Trigonal Hf2WSn3 from first principles

Hf2WSn3 was modelled from Hf2WAl3 (R-3m) by replacing Al by Sn.

r2SCAN: meta-GGA DFT (our DFT code), gave the structure
HSE06: hybrid DFT (our DFT code), relaxed for itself
PBEsol: plane-wave DFT (our DFT code), relaxed for itself
PET-OMAD-S: machine-learned potential, relaxed for itself

Computing times, on virtual CPUs of a shared AMD EPYC server
Method | k-points | One run
r2SCAN (our DFT code) | 9×9×9 | 83 s on 1 CPU
r2SCAN (VASP) | 9×9×9 | not given
PBEsol (our DFT code) | 9×9×9 | 61 s on 1 CPU
r2SCAN+SOC (our DFT code) | 9×9×9 | 85 s on 2 CPUs
mBEEF (VASP) | 9×9×9 | not given
HSE06 (our DFT code) | 7×7×7 | 40 s on 6 CPUs
PET-OMAD-S | n/a | under 1 s on 1 CPU
One run is the wall time to compute the 6-atom cell from scratch, at fixed geometry with those k-points, plus any analysis of its bands, orbitals and charges, which differs between methods.

A machine-learned potential finds that this structure, once disturbed, distorts and gains at least 160 meV per atom. HSE06 tends to make a metal's bands too wide and its moments too large, so a GGA is often nearer to measurement. The density of states is a broadened average over interpolated bands, and can be 20% or more from the value at the Fermi level itself.

The crystal is trigonal (R-3m). Its primitive cell in extended XYZ format, in Å:
6
Lattice="4.3571 2.8855 -1.6659 4.3571 0 3.3319 4.3571 -2.8855 -1.6659" pbc="T T T"
Sn 2.179 -1.443 -0.833
Sn 2.179 1.443 -0.833
Sn 2.179 0 1.666
Hf 4.868 0 0
Hf 8.203 0 0
W 0 0 0

Property | r2SCAN | HSE06 | PBEsol | PET-OMAD-S
Formation energy (eV/atom) | 0.248 | 0.221 | 0.166 | 0.165
Volume per atom (Å³) | 20.95 | 20.90 | 20.62 | 20.66
Bulk modulus (GPa) | n/a | 134 | 133 | 129
Density of states at E_F (states/eV per atom) | 0.87 | 0.76 | 0.97 | n/a
Shear modulus (GPa) | n/a | 23 | n/a | 44
Debye temperature from elasticity (K) | n/a | 171 | n/a | 233
Highest phonon at Γ (cm⁻¹) | 298 | 300 | 301 | 297

It has no band gap in r2SCAN, and the states at the Fermi level are mainly Hf d and W d. It has none in HSE06 either.

At 0 K, r2SCAN finds it unstable, with imaginary vibration at the zone centre (down to 79i cm⁻¹). In r2SCAN it is unstable against its elements.